Relaxed structures: GaSb

In GaSb, a fraction x of the Ga atoms was replaced by In. Every composition used one cell of 8 atoms with 4 of these sites, and the atoms and the lattice relaxed.

InGaSb2 (P-4m2), relaxed in rev-vdW-DF2 (CP2K):
{"group": "P-4m2", "cell": {"a": 4.538, "c": 6.471}, "sites": [["Ga", "1c", 0.5, 0.5, 0.5], ["In", "1a", 0, 0, 0], ["Sb", "2g", 0, 0.5, 0.7333]]}
